Sc2PbSb (Cmcm)

Sc2PbSb was modelled from Sc2SnSb (Cmcm) by replacing Sn by Pb.

We optimised the atoms and lattice with plane-wave r2SCAN in our DFT code, keeping the symmetry. For comparison we relaxed it with the hybrid HSE06 (our DFT code), PBEsol (our DFT code) and the machine-learned potential MACE-MPA-0.

Computing times, on virtual CPUs of a shared AMD EPYC server
Method | k-points | One run
r2SCAN (our DFT code) | 9×9×9 | 1.9 min on 1 CPU
PBEsol (our DFT code) | 9×9×9 | 75 s on 1 CPU
OFR2 (VASP) | 9×9×9 | not given
r2SCAN+SOC (our DFT code) | 9×9×9 | 76 s on 6 CPUs
HSE06 (our DFT code) | 7×7×7 | 54 s on 8 CPUs
MACE-MPA-0 | n/a | under 1 s on 1 CPU
One run is the wall time to compute the 8-atom cell from scratch, at fixed geometry with those k-points, plus any analysis of its bands, orbitals and charges, which differs between methods.

HSE06 tends to make a metal's bands too wide and its moments too large, so a GGA is often nearer to measurement. The density of states is a broadened average over interpolated bands, and can be 20% or more from the value at the Fermi level itself.

Property | r2SCAN | HSE06 | PBEsol | MACE-MPA-0
Formation energy (eV/atom) | −0.818 | −0.797 | −0.704 | −0.628
Volume per atom (Å³) | 25.37 | 25.20 | 24.52 | 25.58
Bulk modulus (GPa) | 68 | 69 | 69 | 59
Density of states at E_F (states/eV per atom) | 0.39 | 0.29 | 0.42 | n/a
Shear modulus (GPa) | 34 | 33 | 32 | 28
Debye temperature from elasticity (K) | 251 | 248 | 243 | 229
Highest phonon at Γ (cm⁻¹) | n/a | 227 | 229 | 211

It has no band gap in r2SCAN, and the states at the Fermi level are mainly Sc d. It has none in HSE06 either. r2SCAN-L in the program VASP has no result, as it failed a test of convergence.

At 0 K, PBEsol finds no imaginary vibration at the zone centre.

The crystal is orthorhombic (Cmcm). Its primitive cell in POSCAR format:
Sc2PbSb
1.0
0 0 -4.1828
-4.2418 0 0
-2.1209 11.4397 0
Sc Pb Sb
4 2 2
Direct
0.75 0.9394 0.1213
0.25 0.0606 0.8787
0.75 0.6877 0.6245
0.25 0.3123 0.3755
0.75 0.5528 0.8944
0.25 0.4472 0.1056
0.75 0.8141 0.3719
0.25 0.1859 0.6281